Crystal record: HfVS2Te2 (P-6m2)

This crystal was derived from ZrMoS2Te2 (P-6m2; itself made from MoS2 by substitution) by replacing Zr by Hf, then replacing Mo by V.

Structure relaxed by r2SCAN+rVV10 in our DFT code. Also run on that structure: the hybrid HSE06 (our DFT code). Relaxed separately: rVV10 (our DFT code).

Computing times, on virtual CPUs of a shared AMD EPYC server
Method | k-points | One run
r2SCAN+rVV10 (our DFT code) | 12×12×3 | 2 min on 1 CPU
rVV10 (our DFT code) | 12×12×3 | 81 s on 1 CPU
r2SCAN+rVV10+SOC (VASP) | 12×12×3 | not given
SCAN (VASP) | 12×12×3 | not given
HSE06 (our DFT code) | 11×11×3 | 81 s on 12 CPUs
PBEsol+DMFT (w2dynamics) | 12×12×4 | not given
One run is the wall time to compute the 6-atom cell from scratch, at fixed geometry with those k-points, plus any analysis of its bands, orbitals and charges, which differs between methods. DMFT's k-points and times are for primitive cells, which can have fewer atoms, and one run covers its bands and all the iterations of its loop.

r2SCAN+rVV10 tends to overstate a metal's moments. The formation energy's elemental references include the S8 molecule. HSE06 tends to make a metal's bands too wide and its moments too large, so a GGA is often nearer to measurement. The density of states is a broadened average over interpolated bands, and can be 20% or more from the value at the Fermi level itself. Bulk HfVS2Te2 was computed with parallel spins. At its relaxed geometry under rVV10, the lower of two antiparallel starts ends within 15 meV per magnetic atom, so the true order is left open. That test may not hold for r2SCAN+rVV10, which finds much larger moments.

Property | r2SCAN+rVV10 | HSE06 | rVV10
Formation energy (eV/atom) | −1.024 | n/a | −0.855
Spin moment per atom (μB) | 0.17 | 0.17 | 0.15
Volume per atom (Å³) | 24.04 | n/a | 24.35
Bulk modulus (GPa) | n/a | n/a | 39
Density of states at E_F (states/eV per atom) | 0.34 | 0.22 | 0.47
Shear modulus (GPa) | n/a | n/a | 17

It has no band gap in r2SCAN+rVV10, and the states at the Fermi level are mainly Hf d and V d. It has none in HSE06 either. Dynamical mean-field theory (PBEsol+DMFT in w2dynamics; U = 4.9 eV and J = 0.64 eV on V d; a static U of 3 eV on S p and 2 eV on Te p) describes the paramagnet at 600 K. Such results depend on U and J, and some true Mott insulators stay metals. The paramagnet is a metal whose quasiparticles are damped, so its mass enhancement is rough. It has a mass enhancement of 1.7 and unscreened d moments of up to 0.8 μB.

At 0 K, r2SCAN+rVV10 finds no imaginary vibration at the zone centre.

The crystal is hexagonal (P-6m2). Its primitive cell in POSCAR format:
HfVS2Te2
1.0
3.5527 0 0
-1.7764 3.0768 0
0 0 13.1965
S Hf V Te
2 1 1 2
Direct
0.6667 0.3333 0.3825
0.6667 0.3333 0.6175
0.3333 0.6667 0.5
0.6667 0.3333 0
0.3333 0.6667 0.1329
0.3333 0.6667 0.8671